Relaxed structures: NiPtF6

In NiPtF6, every Ni atom was replaced by Co or Zn. Each began in the structure of NiPtF6, and the atoms and the lattice relaxed within its symmetry.

NiPtF6 (R-3), spin-polarized, relaxed in PBEsol (GPAW):
{"group": "R-3", "cell": {"a": 4.913, "c": 13.564}, "sites": [["F", "18f", 0.0024, 0.3499, 0.25], ["Ni", "3a", 0, 0, 0], ["Pt", "3b", 0, 0, 0.5]]}

NiPtF6 (R-3), spin-polarized, relaxed in PBEsol+U (VASP):
{"group": "R-3", "cell": {"a": 4.929, "c": 13.529}, "sites": [["F", "18f", 0.0034, 0.6519, 0.25], ["Ni", "3a", 0, 0, 0], ["Pt", "3b", 0, 0, 0.5]]}

NiPtF6 (R-3), spin-polarized, relaxed in vdW-DF-C09 (SIESTA):
{"group": "R-3", "cell": {"a": 4.815, "c": 13.61}, "sites": [["F", "18f", 0.0019, 0.3307, 0.25], ["Ni", "3a", 0, 0, 0], ["Pt", "3b", 0, 0, 0.5]]}

CoPtF6 (R-3), spin-polarized, relaxed in PBEsol (GPAW) (doubtful):
{"group": "R-3", "cell": {"a": 4.993, "c": 13.609}, "sites": [["Co", "3a", 0, 0, 0], ["F", "18f", 0.0011, 0.6441, 0.7507], ["Pt", "3b", 0, 0, 0.5]]}

CoPtF6 (R-3), spin-polarized, relaxed in PBEsol+U (VASP):
{"group": "R-3", "cell": {"a": 5.006, "c": 13.601}, "sites": [["Co", "3a", 0, 0, 0], ["F", "18f", 0.0056, 0.356, 0.2491], ["Pt", "3b", 0, 0, 0.5]]}

CoPtF6 (R-3), spin-polarized, relaxed in vdW-DF-C09 (SIESTA):
{"group": "R-3", "cell": {"a": 4.855, "c": 13.673}, "sites": [["Co", "3a", 0, 0, 0], ["F", "18f", 0.0009, 0.3324, 0.9163], ["Pt", "3b", 0, 0, 0.5]]}

ZnPtF6 (R-3), relaxed in PBEsol (GPAW):
{"group": "R-3", "cell": {"a": 4.989, "c": 13.725}, "sites": [["F", "18f", 0.0098, 0.3571, 0.2489], ["Pt", "3b", 0, 0, 0.5], ["Zn", "3a", 0, 0, 0]]}

ZnPtF6 (R-3), relaxed in PBEsol+U (VASP):
{"group": "R-3", "cell": {"a": 4.95, "c": 13.483}, "sites": [["F", "18f", 0.0019, 0.6448, 0.2504], ["Pt", "3b", 0, 0, 0.5], ["Zn", "3a", 0, 0, 0]]}

ZnPtF6 (R-3), relaxed in vdW-DF-C09 (SIESTA):
{"group": "R-3", "cell": {"a": 4.877, "c": 13.784}, "sites": [["F", "18f", 0.0011, 0.3447, 0.0846], ["Pt", "3b", 0, 0, 0.5], ["Zn", "3a", 0, 0, 0]]}

ZnPtF6 (R-3), held on the lattice of NiPtF6, relaxed in PBEsol (GPAW):
{"group": "R-3", "cell": {"a": 4.914, "c": 13.562}, "sites": [["F", "18f", 0.0029, 0.3235, 0.5824], ["Pt", "3b", 0, 0, 0.5], ["Zn", "3a", 0, 0, 0]]}

ZnPtF6 (R-3), held on the lattice of NiPtF6, relaxed in PBEsol+U (VASP):
{"group": "R-3", "cell": {"a": 4.929, "c": 13.528}, "sites": [["F", "18f", 0.0019, 0.3553, 0.2504], ["Pt", "3b", 0, 0, 0.5], ["Zn", "3a", 0, 0, 0]]}

ZnPtF6 (R-3), held on the lattice of NiPtF6, relaxed in vdW-DF-C09 (SIESTA):
{"group": "R-3", "cell": {"a": 4.813, "c": 13.618}, "sites": [["F", "18f", 0.0069, 0.6561, 0.9156], ["Pt", "3b", 0, 0, 0.5], ["Zn", "3a", 0, 0, 0]]}
